Relaxed structures: NiZnAs

The crystal structure of NiZnAs was changed from F-43m to Pmn21 or P4/nmm. The composition was held, and the atoms and the lattice relaxed within each structure's symmetry.

NiZnAs (Pmn21), relaxed in PBEsol (VASP):
{"group": "Pmn2_1", "cell": {"a": 3.78, "b": 6.382, "c": 7.125}, "sites": [["As", "2a", 0, 0.0614, 0.3357], ["As", "2a", 0, 0.364, 0.7802], ["Ni", "2a", 0, 0.0856, 0.0017], ["Ni", "2a", 0, 0.4152, 0.2457], ["Zn", "2a", 0, 0.6758, 0.5375], ["Zn", "2a", 0, 0.7009, 0.9941]]}

NiZnAs (P4/nmm), relaxed in PBEsol (VASP):
{"group": "P4/nmm", "origin": 2, "cell": {"a": 3.917, "c": 5.528}, "sites": [["As", "2c", 0.25, 0.25, 0.2611], ["Ni", "2a", 0.25, 0.75, 0], ["Zn", "2c", 0.25, 0.25, 0.7074]]}
